Computed properties of Ag3Pb (Pm-3m)

This crystal was built from Pb (Fm-3m) by replacing 75% of the Pb by Ag in an ordered pattern.

The geometry is from PBEsol (VASP, 450 eV cutoff) under symmetry constraints. Values from the machine-learned potential PET-OMAD-S and LAK (VASP) follow a separate relaxation.

Computing times, on virtual CPUs of a shared server
Method | k-points | One run
PBEsol (VASP) | 8×8×8 | 45 s on 1 CPU
LAK (VASP) | 8×8×8 | 4.4 min on 1 CPU
PET-OMAD-S | n/a | under 1 s on 1 CPU
One run is the wall time to compute the 4-atom cell from scratch, at fixed geometry with those k-points, plus any analysis of its bands, orbitals and charges, which differs between methods.

The thermal expansion is from quasi-harmonic theory to first order, for the perfect crystal. Against 85 measured crystals, PBEsol's mean coefficient was typically 8% off in insulators and 12% in metals, mostly too low, and one time in ten a quarter off or more. The phonons were computed in supercells, with k-meshes of their own and a smearing of 0.3 eV. The learned potential's expansion is only a rough guide: typically 10% off PBEsol's, and at times a third or more. A metal's electrons add a small part, which the learned potential leaves out. The heat capacity is that of harmonic phonons and any free electrons at the static lattice, with the work of expansion. Against 97 measured crystals, PBEsol's heat capacity was typically 1.5% off, and one time in ten 5% or more.

The crystal is cubic (Pm-3m). Its primitive cell in POSCAR format:
Ag3Pb
1.0
0 0 4.2513
4.2513 0 0
0 4.2513 0
Ag Pb
3 1
Direct
0 0 0
0 0.5 0.5
0.5 0 0.5
0.5 0.5 0

At 0 K, PBEsol finds no imaginary vibration at the zone centre. In PBEsol it is unstable against its elements.

Property | Method and value
Formation energy (eV/atom) | PBEsol gives 0.089, PET-OMAD-S gives 0.097, LAK gives 0.107
Volume per atom (Å³) | PBEsol gives 19.21, PET-OMAD-S gives 19.31, LAK gives 22.67
Mean linear thermal expansion coefficient at 300 K (10⁻⁶/K) | PBEsol gives 24.3, PET-OMAD-S gives 23.8
Heat capacity at constant pressure at 300 K (J/(K·mol of atoms)) | PBEsol gives 26.4, PET-OMAD-S gives 26.0

It has no band gap in PBEsol.